Orthorhombic Ru6TaMo5Ni4 from first principles

Ru6TaMo5Ni4 was modelled from W3Mo3Ni2 (P4mm; itself made from Mo3Pt by substitution) by replacing W by Ru, then replacing 16.7% of the Mo by Ta in an ordered pattern.

Method
Our DFT code relaxed the cell in r2SCAN, with our DFT code's soft PAW datasets, plane waves to 500 eV, Gaussian smearing of 0.1 eV. That geometry also served for the hybrid HSE06 (our DFT code) and N12 (VASP). A copy was also relaxed with the machine-learned potential MACE-MPA-0.

Computing times, on virtual CPUs of a shared AMD EPYC server
Method | k-points | One run
r2SCAN (our DFT code) | 6×6×6 | 2.3 min on 2 CPUs
r2SCAN (VASP) | 6×6×6 | not given
N12 (VASP) | 6×6×6 | not given
r2SCAN+rVV10 (our DFT code) | 6×6×6 | 73 s on 2 CPUs
HSE06 (our DFT code) | 6×6×6 | 97 s on 16 CPUs
MACE-MPA-0 | n/a | under 1 s on 1 CPU
One run is the wall time to compute the 16-atom cell from scratch, at fixed geometry with those k-points, plus any analysis of its bands, orbitals and charges, which differs between methods.

The properties listed below are for a state with no moment on Ni. HSE06 tends to make a metal's bands too wide and its moments too large, so a GGA is often nearer to measurement. N12 is a nonseparable gradient functional of the Minnesota family, fitted to molecules and solids. The density of states is a broadened average over interpolated bands, and can be 20% or more from the value at the Fermi level itself.

Structure
The crystal is orthorhombic, Fmm2 (No. 42), with a = 7.548 Å, b = 7.603 Å, c = 15.302 Å. Its sites are Ni 8d (0.250, 0, 0.2410), 8d (0.248, 0, 0.0059); Ta 4a (0, 0, 0.8701); Mo 4a (0, 0, 0.3721), 8b (1/4, 1/4, 0.3721), 8c (0, 0.255, 0.0117); Ru 8c (0, 0.246, 0.2503), 4a (0, 0, 0.1217), 4a (0, 0, 0.6259), 8b (1/4, 1/4, 0.1240).

Stability
At 0 K, MACE-MPA-0 finds no imaginary vibration in a supercell of 64 atoms. In r2SCAN it is unstable against its elements.

Properties
Property | Method and value
Formation energy (eV/atom) | r2SCAN gives 0.054, MACE-MPA-0 gives 0.055
Volume per atom (Å³) | r2SCAN gives 13.72, MACE-MPA-0 gives 13.94
Bulk modulus (GPa) | MACE-MPA-0 gives 266
Density of states within 0.4 eV of E_F (states/eV per atom) | r2SCAN gives 0.81, HSE06 gives 0.59, N12 gives 0.90

It has no band gap in r2SCAN, and the states at the Fermi level are mainly Ru d and Mo d. It has none in HSE06 either.